RbCdIrIBr3Cl2 (P1)

This crystal was modelled from RbCdIrCl6 (P312) by replacing 66.7% of the Cl by Br in an ordered pattern, then replacing 25% of the Br by I in an ordered pattern.

Method
HSE06: hybrid DFT, gave the structure
r2SCAN: meta-GGA DFT, relaxed for itself
PET-MAD-S 1.6: machine-learned potential, relaxed for itself

Computing times, on virtual CPUs of a shared AMD EPYC server
Method | k-points | One run
HSE06 | 3×3×2 | 2 min on 1 CPU
r2SCAN | 5×5×4 | 3.6 min on 1 CPU
PET-MAD-S 1.6 | n/a | under 1 s on 1 CPU
One run is the wall time to compute the 9-atom cell from scratch, at fixed geometry with those k-points, plus any analysis of its bands, orbitals and charges, which differs between methods. Semilocal runs correct the energies, forces and stresses of HSE06 for a coarse k-mesh, and a single run's time leaves them out.

Spin-orbit coupling is left out of the properties listed below, though the crystal holds I and Ir. The formation energy's elemental references include the Br2 molecule and the I2 molecule. The HSE06 k-mesh is coarse, which can put its gap about 0.05 eV off.

Structure
The crystal is triclinic, P1 (No. 1), with a = 6.709 Å, b = 6.924 Å, c = 7.735 Å, α = 85.6°, β = 80.0°, γ = 61.5°. Its sites are I (0.419, 0.966, 0.287); Cl (0.006, 0.662, 0.338), (0.356, 0.650, 0.672); Br (0.713, 0.372, 0.317), (0.929, 0.402, 0.706), (0.604, 0.976, 0.695); Rb (0.963, 0.962, 0.982); Cd (0.336, 0.340, 0.499); Ir (0.673, 0.670, 0.503). Rb has 3 Br at 3.51 to 3.56 and 2 Cl at 3.25 to 3.29 Å; Cd has 3 Br at 2.77 to 2.82, 2 Cl at 2.68 to 2.69 and 1 I at 2.94 Å; Ir has 3 Br at 2.49 to 2.51, 2 Cl at 2.35 and 1 I at 2.65 Å.

Stability
At 0 K, HSE06 finds no imaginary vibration at the zone centre.

Properties
Property | HSE06 | r2SCAN | PET-MAD-S 1.6
Band gap (eV) | 3.19 | 2.13 | n/a
Formation energy (eV/atom) | −1.055 | −1.119 | −1.125
Volume per atom (Å³) | 34.55 | 33.92 | 33.75
Bulk modulus (GPa) | n/a | n/a | 16
Harmonic-mean electron mass (m_e) | n/a | 1.758 | n/a

In HSE06 the gap is indirect.